Relaxed structures: Ba2Cu2SSe2

In Ba2Cu2SSe2, one Cu atom in 8 was replaced by Mg, Ni or Pb. All runs used one cell of 28 atoms, in which the atoms and the lattice relaxed.

Mg substituting for Cu in Ba2Cu2SSe2 (C2/m), 1 in 8, relaxed in r2SCAN:
28
Lattice="0 -8.3599 0 4.0556 -4.18 -6.6779 8.3551 4.18 6.7344" pbc="T T T"
Ba 3.407 -10.418 -4.593
Ba 3.407 -6.302 -4.593
Ba 6.812 -8.36 -2.008
Ba 6.813 -4.18 -1.996
Se 3.407 -4.18 -1.905
Se 3.42 -8.36 -1.798
Se 9.603 -6.269 -1.795
Se 9.603 -2.091 -1.795
Cu 10.04 -8.36 -0.453
Cu 3.969 -6.133 -0.528
Cu 3.969 -2.227 -0.528
Cu 10.095 -4.18 -0.443
S 12.357 -8.36 0.045
S 0.007 -4.18 -0.006
S 6.214 -6.277 0.068
S 6.214 -2.083 0.068
Cu 2.335 -4.18 0.408
Cu 8.538 -6.255 0.533
Cu 8.538 -2.105 0.533
Mg 2.289 0 0.523
Se 2.807 -6.234 1.873
Se 9.005 -4.18 1.898
Se 2.807 -2.126 1.873
Se 9.012 0 1.882
Ba 5.636 -4.18 2.146
Ba 5.715 0 2.183
Ba 8.866 -2.062 4.599
Ba 8.866 2.062 4.599

Mg substituting for Cu in Ba2Cu2SSe2 (C2/m), 1 in 8, relaxed in PBEsol:
28
Lattice="0 -8.2382 0 3.9953 -4.1191 -6.5954 8.1999 4.1191 6.6323" pbc="T T T"
Ba 3.354 -10.267 -4.545
Ba 3.354 -6.209 -4.545
Ba 6.709 -8.238 -1.981
Ba 6.695 -4.119 -1.974
Se 3.342 -4.119 -1.896
Se 3.369 -8.238 -1.809
Se 9.429 -6.175 -1.793
Se 9.429 -2.063 -1.793
Cu 9.861 -8.238 -0.468
Cu 3.883 -6.07 -0.532
Cu 9.913 -4.119 -0.455
Cu 3.883 -2.168 -0.532
S 12.128 -8.238 0.012
S 6.103 -6.187 0.066
S 6.103 -2.051 0.066
Cu 2.297 -4.119 0.402
Cu 8.392 -6.166 0.517
Cu 8.392 -2.072 0.517
Mg 2.263 0 0.52
Se 2.771 -6.119 1.862
Se 8.853 -4.119 1.866
Se 2.771 -2.12 1.862
Se 8.86 0 1.85
Ba 5.529 -4.119 2.115
Ba 5.607 0 2.156
Ba 8.72 -2.031 4.52
Ba 8.72 2.031 4.52
S 8.205 0 6.619

Ni substituting for Cu in Ba2Cu2SSe2 (C2/m), 1 in 8, spin-polarized, relaxed in r2SCAN:
28
Lattice="0 -8.3713 0 4.0341 -4.1856 -6.6462 8.2438 4.1856 6.6616" pbc="T T T"
S 4.03 -8.371 -6.642
Ba 3.427 -10.465 -4.572
Ba 3.427 -6.277 -4.572
Ba 6.732 -8.371 -2.074
Ba 6.734 -4.186 -2.074
Se 3.365 -8.371 -1.875
Se 9.527 -6.285 -1.828
Se 3.372 -4.186 -1.815
Se 9.527 -2.086 -1.828
Cu 9.978 -8.371 -0.479
Cu 3.807 -6.294 -0.452
Cu 9.962 -4.186 -0.459
Cu 3.807 -2.077 -0.452
S 6.129 -6.286 0.008
S 6.129 -2.085 0.008
S 0.041 0 0.01
Ni 2.351 0 0.384
Cu 8.44 -6.272 0.484
Cu 2.299 -4.186 0.526
Cu 8.44 -2.099 0.484
Se 8.925 0 1.842
Se 2.742 -6.299 1.855
Se 8.888 -4.186 1.854
Se 2.742 -2.073 1.855
Ba 5.515 -4.186 2.07
Ba 5.578 0 2.102
Ba 8.867 -2.091 4.599
Ba 8.867 2.091 4.599

Ni substituting for Cu in Ba2Cu2SSe2 (C2/m), 1 in 8, spin-polarized, relaxed in PBEsol:
28
Lattice="0 -8.2352 0 3.9966 -4.1176 -6.5542 8.0856 4.1176 6.5199" pbc="T T T"
S 3.993 -8.235 -6.548
Ba 3.38 -10.298 -4.507
Ba 3.38 -6.172 -4.507
Ba 6.64 -8.235 -2.079
Ba 6.648 -4.118 -2.084
Se 9.373 -6.184 -1.851
Se 9.373 -2.051 -1.851
Se 3.296 -8.235 -1.807
Se 3.319 -4.118 -1.804
Cu 9.842 -8.235 -0.511
Cu 3.752 -6.188 -0.477
Cu 9.805 -4.118 -0.512
Cu 3.752 -2.047 -0.477
S 6.039 -6.176 -0.03
S 6.039 -2.06 -0.03
S 0.045 0 0.02
Cu 8.312 -6.175 0.445
Cu 8.312 -2.06 0.445
Cu 2.271 -4.118 0.524
Ni 2.306 0 0.46
Se 2.686 -6.21 1.798
Se 8.756 -4.118 1.793
Se 2.686 -2.026 1.798
Se 8.774 0 1.785
Ba 5.432 -4.118 2.012
Ba 5.44 0 2.015
Ba 8.708 -2.063 4.491
Ba 8.708 2.063 4.491

Pb substituting for Cu in Ba2Cu2SSe2 (C2/m), 1 in 8, spin-polarized, relaxed in r2SCAN:
28
Lattice="0 -8.4698 0 3.9144 -4.2349 -7.0097 8.1934 4.2349 7.1459" pbc="T T T"
Ba 3.364 -10.639 -5.153
Ba 3.364 -6.301 -5.153
Se 3.306 -8.47 -2.833
Ba 6.525 -8.47 -1.954
Se 3.31 -4.235 -1.964
Ba 6.561 -4.235 -1.874
Se 9.366 -6.33 -1.748
Se 9.366 -2.14 -1.748
Cu 9.814 -8.47 -0.5
Cu 9.855 -4.235 -0.351
Pb 2.865 -8.47 -0.125
Cu 3.687 -5.719 -0.058
S 0.088 -4.235 -0.138
Cu 3.687 -2.751 -0.058
S 5.917 -6.379 0.228
S 5.917 -2.091 0.228
Cu 8.246 -6.303 0.58
Cu 8.246 -2.167 0.58
Cu 2.033 -4.235 1.118
Se 8.74 -4.235 1.922
Se 8.827 0 1.911
Se 2.75 -6.21 2.368
Se 2.75 -2.26 2.368
Ba 5.484 0 2.411
Ba 5.498 -4.235 2.457
Ba 8.872 -2.061 4.793
Ba 8.872 2.061 4.793
S 8.282 -4.235 6.818

Pb substituting for Cu in Ba2Cu2SSe2 (C2/m), 1 in 8, spin-polarized, relaxed in PBEsol (doubtful):
28
Lattice="0 -8.3476 0 3.8649 -4.1738 -6.9204 8.0434 4.1738 7.0289" pbc="T T T"
Ba 3.316 -10.483 -5.124
Ba 3.316 -6.212 -5.124
Se 3.265 -8.348 -2.832
Ba 6.428 -8.348 -1.926
Se 3.238 -4.174 -1.895
Ba 6.448 -4.174 -1.82
Se 9.195 -6.238 -1.749
Se 9.195 -2.109 -1.749
Cu 9.646 -8.348 -0.501
Cu 9.682 -4.174 -0.374
Pb 2.845 -8.348 -0.123
Cu 3.631 -5.654 -0.046
Cu 3.631 -2.694 -0.046
S 5.825 -6.307 0.234
S 5.825 -2.04 0.234
Cu 8.126 -6.232 0.56
Cu 8.126 -2.116 0.56
Cu 1.977 -4.174 1.086
Se 8.606 -4.174 1.883
Se 8.685 0 1.871
Se 2.708 -6.125 2.32
Se 2.708 -2.223 2.32
Ba 5.393 -4.174 2.413
Ba 5.381 0 2.402
Ba 8.726 -2.04 4.681
Ba 8.726 2.04 4.681
S 8.125 -4.174 6.68
S 8.123 0 6.853
